Relaxed structures: Si

A uniaxial stress strained pure Si along [010]. Positive strain is tensile. The atoms and the rest of the lattice relaxed, so that the only stress is the imposed one.

Si (Cmcm), -1.2% uniaxial strain along [010], relaxed in PBE (VASP):
{"group": "Cmcm", "cell": {"a": 3.86, "b": 10.617, "c": 12.784}, "sites": [["Si", "8f", 0, 0.0283, 0.5905], ["Si", "8f", 0, 0.2434, 0.5543], ["Si", "8f", 0, 0.4293, 0.6576]]}

Si (Cmcm), -2.4% uniaxial strain along [010], relaxed in PBE (VASP):
{"group": "Cmcm", "cell": {"a": 3.869, "b": 10.488, "c": 12.827}, "sites": [["Si", "8f", 0, 0.028, 0.5904], ["Si", "8f", 0, 0.2439, 0.5538], ["Si", "8f", 0, 0.4299, 0.6579]]}

Si (Cmcm), -3.6% uniaxial strain along [010], relaxed in PBE (VASP):
{"group": "Cmcm", "cell": {"a": 3.879, "b": 10.359, "c": 12.871}, "sites": [["Si", "8f", 0, 0.0276, 0.5904], ["Si", "8f", 0, 0.2446, 0.5534], ["Si", "8f", 0, 0.4306, 0.6583]]}

Si (Cmcm), -3.6% uniaxial strain along [010], other dimensions held, relaxed in PBE (VASP):
{"group": "Cmcm", "cell": {"a": 3.852, "b": 10.359, "c": 12.745}, "sites": [["Si", "8f", 0, 0.0279, 0.5908], ["Si", "8f", 0, 0.2444, 0.5538], ["Si", "8f", 0, 0.4303, 0.6583]]}
